Computed properties of Ga6AlN3As4 (R3m)

This crystal was derived from Ga6AlP3As4 (R3m; itself made from GaAs by substitution) by replacing P by N.

We optimised the atoms and lattice with plane-wave PBEsol in Quantum ESPRESSO, keeping the symmetry. For comparison we relaxed it with the machine-learned potential PET-OMat-S.

Computing times, on virtual CPUs of a shared server
Method | k-points | One run
PBEsol (Quantum ESPRESSO) | 7×7×7 | 2.5 min on 16 CPUs
SCAN (VASP) | 7×7×7 | not given
PET-OMat-S | n/a | under 1 s on 1 CPU
One run is the wall time to compute the 14-atom cell from scratch, at fixed geometry with those k-points, plus any analysis of its bands, orbitals and charges, which differs between methods.

data_Ga6AlN3As4
_symmetry_space_group_name_H-M 'R3m'
_symmetry_Int_Tables_number 160
_cell_length_a 3.655
_cell_length_b 3.655
_cell_length_c 63.633
_cell_angle_alpha 90
_cell_angle_beta 90
_cell_angle_gamma 120
loop_
_atom_site_label
_atom_site_fract_x
_atom_site_fract_y
_atom_site_fract_z
Al1 0 0 0.7146
N1 0 0 0.1871
N2 0 0 0.8926
N3 0 0 0.598
Ga1 0 0 0.9938
Ga2 0 0 0.4358
Ga3 0 0 0.1568
Ga4 0 0 0.8623
Ga5 0 0 0.5675
Ga6 0 0 0.2724
As1 0 0 0.0317
As2 0 0 0.7529
As3 0 0 0.4735
As4 0 0 0.3111

Al has 4 As at 2.35 to 2.44 Å.

Formation energy (eV/atom): PBEsol gives −0.128, PET-OMat-S gives −0.120
Volume per atom (Å³): PBEsol gives 17.53, PET-OMat-S gives 18.25
Bulk modulus (GPa): PET-OMat-S gives 78

It has no band gap in PBEsol.

At 0 K, PET-OMat-S finds no imaginary vibration in a supercell of 56 atoms.